Relaxed structures: BaP3

In BaP3, a fraction x of the P atoms was replaced by As. Every composition used one cell of 8 atoms with 6 of these sites, and the atoms and the lattice relaxed.

BaP3 (C2/m), relaxed in HSE06 (VASP):
{"group": "C2/m", "cell": {"a": 11.714, "b": 7.678, "c": 4.752, "beta": 112.48}, "sites": [["Ba", "4i", 0.1734, 0, 0.3152], ["P", "4i", 0.0907, 0.5, 0.979], ["P", "8j", 0.0833, 0.2686, 0.7083]]}

BaP3 (C2/m), relaxed in PBEsol (VASP):
{"group": "C2/m", "cell": {"a": 11.506, "b": 7.61, "c": 4.715, "beta": 112.77}, "sites": [["Ba", "4i", 0.1719, 0, 0.3147], ["P", "4i", 0.0944, 0.5, 0.9872], ["P", "8j", 0.0856, 0.2653, 0.7116]]}

BaP3 (C2/m), relaxed in mBEEF (VASP):
{"group": "C2/m", "cell": {"a": 11.843, "b": 7.729, "c": 4.791, "beta": 111.93}, "sites": [["Ba", "4i", 0.1745, 0, 0.3133], ["P", "4i", 0.0882, 0.5, 0.9709], ["P", "8j", 0.0811, 0.2707, 0.7052]]}

BaP3 (C2/m), relaxed in B3PW91 (VASP):
{"group": "C2/m", "cell": {"a": 11.748, "b": 7.7, "c": 4.771, "beta": 112.49}, "sites": [["Ba", "4i", 0.1738, 0, 0.3157], ["P", "4i", 0.0907, 0.5, 0.9782], ["P", "8j", 0.0832, 0.2685, 0.7083]]}

BaAsP2 (P-1), relaxed in PBEsol (VASP):
{"group": "P-1", "cell": {"a": 4.82, "b": 6.956, "c": 6.965, "alpha": 67.64, "beta": 70.91, "gamma": 70.94}, "sites": [["As", "2i", 0.2731, 0.8347, 0.3598], ["Ba", "2i", 0.3192, 0.815, 0.8419], ["P", "2i", 0.0028, 0.5846, 0.6057], ["P", "2i", 0.2807, 0.3462, 0.8207]]}

BaAsP2 (P-1), relaxed in r2SCAN (VASP):
{"group": "P-1", "cell": {"a": 4.874, "b": 7.076, "c": 7.11, "alpha": 67.13, "beta": 71.17, "gamma": 71.26}, "sites": [["As", "2i", 0.2816, 0.3558, 0.8271], ["Ba", "2i", 0.3191, 0.8378, 0.8148], ["P", "2i", 0.0138, 0.5997, 0.5833], ["P", "2i", 0.2814, 0.8165, 0.3499]]}

BaAsP2 (P-1), relaxed in mBEEF (VASP):
{"group": "P-1", "cell": {"a": 4.89, "b": 7.115, "c": 7.184, "alpha": 66.88, "beta": 71.4, "gamma": 71.56}, "sites": [["As", "2i", 0.2863, 0.3549, 0.8212], ["Ba", "2i", 0.3183, 0.8362, 0.8141], ["P", "2i", 0.0185, 0.5961, 0.582], ["P", "2i", 0.2824, 0.8133, 0.3529]]}

BaAsP2 (P-1), relaxed in B3PW91 (VASP):
{"group": "P-1", "cell": {"a": 4.869, "b": 7.07, "c": 7.124, "alpha": 67.18, "beta": 71.05, "gamma": 71.23}, "sites": [["As", "2i", 0.2827, 0.3553, 0.8258], ["Ba", "2i", 0.3204, 0.8369, 0.8151], ["P", "2i", 0.0123, 0.5986, 0.5843], ["P", "2i", 0.28, 0.8173, 0.3522]]}

Ba2As3P3 (Cm), relaxed in PBEsol (VASP):
{"group": "Cm", "cell": {"a": 11.643, "b": 7.813, "c": 4.877, "beta": 113.24}, "sites": [["As", "2a", 0.1002, 0.5, 0.0027], ["As", "4b", 0.4097, 0.2413, 0.2828], ["Ba", "2a", 0.1699, 0, 0.315], ["Ba", "2a", 0.3287, 0.5, 0.6892], ["P", "2a", 0.3979, 0, 0.9958], ["P", "4b", 0.092, 0.2588, 0.7158]]}

Ba2As3P3 (Cm), relaxed in r2SCAN (VASP):
{"group": "Cm", "cell": {"a": 11.915, "b": 7.905, "c": 4.929, "beta": 112.86}, "sites": [["As", "2a", 0.0967, 0.5, 0.9925], ["As", "4b", 0.4126, 0.2387, 0.2866], ["Ba", "2a", 0.1719, 0, 0.3153], ["Ba", "2a", 0.3262, 0.5, 0.6884], ["P", "2a", 0.4026, 0, 0.0077], ["P", "4b", 0.0887, 0.262, 0.7115]]}

Ba2As3P3 (Cm), relaxed in mBEEF (VASP):
{"group": "Cm", "cell": {"a": 12.033, "b": 7.946, "c": 4.946, "beta": 112.59}, "sites": [["As", "2a", 0.0942, 0.5, 0.9868], ["As", "4b", 0.4144, 0.2362, 0.289], ["Ba", "2a", 0.1727, 0, 0.316], ["Ba", "2a", 0.3246, 0.5, 0.6879], ["P", "2a", 0.4053, 0, 0.0133], ["P", "4b", 0.0872, 0.2646, 0.709]]}

Ba2As3P3 (Cm), relaxed in B3PW91 (VASP):
{"group": "Cm", "cell": {"a": 11.918, "b": 7.91, "c": 4.927, "beta": 112.98}, "sites": [["As", "2a", 0.0963, 0.5, 0.9929], ["As", "4b", 0.4124, 0.2383, 0.2862], ["Ba", "2a", 0.1721, 0, 0.3168], ["Ba", "2a", 0.3257, 0.5, 0.6872], ["P", "2a", 0.4029, 0, 0.0068], ["P", "4b", 0.0891, 0.2624, 0.7119]]}

Ba2As5P (Cm), relaxed in PBEsol (VASP):
{"group": "Cm", "cell": {"a": 11.691, "b": 7.942, "c": 4.987, "beta": 113.67}, "sites": [["As", "2a", 0.1005, 0.5, 0.0194], ["As", "4b", 0.0947, 0.2538, 0.7222], ["As", "4b", 0.4039, 0.2412, 0.2677], ["Ba", "2a", 0.1731, 0, 0.319], ["Ba", "2a", 0.3321, 0.5, 0.6847], ["P", "2a", 0.397, 0, 0.9972]]}

Ba2As5P (Cm), relaxed in r2SCAN (VASP):
{"group": "Cm", "cell": {"a": 11.978, "b": 8.035, "c": 5.03, "beta": 113.14}, "sites": [["As", "2a", 0.097, 0.5, 0.0083], ["As", "4b", 0.091, 0.2565, 0.7169], ["As", "4b", 0.4072, 0.2378, 0.273], ["Ba", "2a", 0.1753, 0, 0.3192], ["Ba", "2a", 0.3293, 0.5, 0.684], ["P", "2a", 0.402, 0, 0.0086]]}

Ba2As5P (Cm), relaxed in mBEEF (VASP):
{"group": "Cm", "cell": {"a": 12.093, "b": 8.071, "c": 5.052, "beta": 113.0}, "sites": [["As", "2a", 0.0946, 0.5, 0.0033], ["As", "4b", 0.0891, 0.2591, 0.7145], ["As", "4b", 0.409, 0.2351, 0.2753], ["Ba", "2a", 0.1765, 0, 0.3199], ["Ba", "2a", 0.3282, 0.5, 0.6838], ["P", "2a", 0.4045, 0, 0.0133]]}

Ba2As5P (Cm), relaxed in B3PW91 (VASP):
{"group": "Cm", "cell": {"a": 11.979, "b": 8.04, "c": 5.033, "beta": 113.33}, "sites": [["As", "2a", 0.0968, 0.5, 0.0087], ["As", "4b", 0.0912, 0.257, 0.7174], ["As", "4b", 0.4069, 0.2374, 0.2723], ["Ba", "2a", 0.1758, 0, 0.3207], ["Ba", "2a", 0.3292, 0.5, 0.6834], ["P", "2a", 0.4021, 0, 0.0076]]}

BaAs3 (C2/m), relaxed in HSE06 (VASP):
{"group": "C2/m", "cell": {"a": 12.033, "b": 8.065, "c": 5.052, "beta": 113.32}, "sites": [["As", "4i", 0.1018, 0.5, 0.0059], ["As", "8j", 0.0927, 0.2564, 0.7173], ["Ba", "4i", 0.1719, 0, 0.3112]]}

BaAs3 (C2/m), relaxed in PBEsol (VASP):
{"group": "C2/m", "cell": {"a": 11.758, "b": 7.972, "c": 5.039, "beta": 113.55}, "sites": [["As", "4i", 0.1067, 0.5, 0.0158], ["As", "8j", 0.0957, 0.252, 0.7214], ["Ba", "4i", 0.1695, 0, 0.3089]]}

BaAs3 (C2/m), relaxed in r2SCAN (VASP):
{"group": "C2/m", "cell": {"a": 12.06, "b": 8.077, "c": 5.076, "beta": 113.1}, "sites": [["As", "4i", 0.1021, 0.5, 0.0047], ["As", "8j", 0.0923, 0.2554, 0.7165], ["Ba", "4i", 0.1721, 0, 0.3101]]}

BaAs3 (C2/m), relaxed in mBEEF (VASP):
{"group": "C2/m", "cell": {"a": 12.179, "b": 8.121, "c": 5.095, "beta": 113.05}, "sites": [["As", "4i", 0.0995, 0.5, 0.9987], ["As", "8j", 0.0907, 0.258, 0.7148], ["Ba", "4i", 0.1733, 0, 0.3116]]}

BaAs3 (C2/m), relaxed in B3PW91 (VASP):
{"group": "C2/m", "cell": {"a": 12.063, "b": 8.083, "c": 5.079, "beta": 113.29}, "sites": [["As", "4i", 0.1018, 0.5, 0.0048], ["As", "8j", 0.0926, 0.2557, 0.7172], ["Ba", "4i", 0.1725, 0, 0.3114]]}
